Relaxed structures: MgZnSe2

Hydrostatic pressure was applied to MgZnSe2. The atoms and the lattice relaxed at each pressure.

MgZnSe2 (P3m1), relaxed in r2SCAN (VASP):
{"group": "P3m1", "cell": {"a": 4.101, "c": 6.722}, "sites": [["Mg", "1a", 0, 0, 0.9989], ["Se", "1a", 0, 0, 0.6146], ["Se", "1b", "1/3", "2/3", 0.1317], ["Zn", "1b", "1/3", "2/3", 0.4972]]}

MgZnSe2 (P3m1), relaxed in LAK (VASP):
{"group": "P3m1", "cell": {"a": 4.138, "c": 6.785}, "sites": [["Mg", "1a", 0, 0, 0.9991], ["Se", "1a", 0, 0, 0.6167], ["Se", "1b", "1/3", "2/3", 0.1296], ["Zn", "1b", "1/3", "2/3", 0.497]]}

MgZnSe2 (P3m1), at 1.5 GPa, relaxed in r2SCAN (VASP):
{"group": "P3m1", "cell": {"a": 4.065, "c": 6.671}, "sites": [["Mg", "1a", 0, 0, 0.9984], ["Se", "1a", 0, 0, 0.6148], ["Se", "1b", "1/3", "2/3", 0.1319], ["Zn", "1b", "1/3", "2/3", 0.4973]]}

MgZnSe2 (P3m1), at 1.5 GPa, relaxed in PBEsol (VASP):
{"group": "P3m1", "cell": {"a": 4.049, "c": 6.659}, "sites": [["Mg", "1a", 0, 0, 0.9974], ["Se", "1a", 0, 0, 0.6133], ["Se", "1b", "1/3", "2/3", 0.1337], ["Zn", "1b", "1/3", "2/3", 0.498]]}

MgZnSe2 (P3m1), at 3 GPa, relaxed in r2SCAN (VASP):
{"group": "P3m1", "cell": {"a": 4.033, "c": 6.623}, "sites": [["Mg", "1a", 0, 0, 0.998], ["Se", "1a", 0, 0, 0.6149], ["Se", "1b", "1/3", "2/3", 0.1319], ["Zn", "1b", "1/3", "2/3", 0.4975]]}

MgZnSe2 (P3m1), at 3 GPa, relaxed in PBEsol (VASP):
{"group": "P3m1", "cell": {"a": 4.016, "c": 6.614}, "sites": [["Mg", "1a", 0, 0, 0.9969], ["Se", "1a", 0, 0, 0.6135], ["Se", "1b", "1/3", "2/3", 0.1339], ["Zn", "1b", "1/3", "2/3", 0.4981]]}

MgZnSe2 (P3m1), at 4.5 GPa, relaxed in r2SCAN (VASP):
{"group": "P3m1", "cell": {"a": 4.004, "c": 6.58}, "sites": [["Mg", "1a", 0, 0, 0.9976], ["Se", "1a", 0, 0, 0.615], ["Se", "1b", "1/3", "2/3", 0.132], ["Zn", "1b", "1/3", "2/3", 0.4978]]}

MgZnSe2 (P3m1), at 4.5 GPa, relaxed in PBEsol (VASP):
{"group": "P3m1", "cell": {"a": 3.986, "c": 6.573}, "sites": [["Mg", "1a", 0, 0, 0.9964], ["Se", "1a", 0, 0, 0.6137], ["Se", "1b", "1/3", "2/3", 0.134], ["Zn", "1b", "1/3", "2/3", 0.4982]]}

MgZnSe2 (P3m1), at 4.5 GPa, relaxed in LDA (GPAW):
{"group": "P3m1", "cell": {"a": 3.939, "c": 6.514}, "sites": [["Mg", "1a", 0, 0, 0.9957], ["Se", "1a", 0, 0, 0.6132], ["Se", "1b", "1/3", "2/3", 0.1352], ["Zn", "1b", "1/3", "2/3", 0.4982]]}

MgZnSe2 (P3m1), at 4.5 GPa, relaxed in LAK (VASP):
{"group": "P3m1", "cell": {"a": 4.041, "c": 6.64}, "sites": [["Mg", "1a", 0, 0, 0.9985], ["Se", "1a", 0, 0, 0.6175], ["Se", "1b", "1/3", "2/3", 0.1299], ["Zn", "1b", "1/3", "2/3", 0.4966]]}
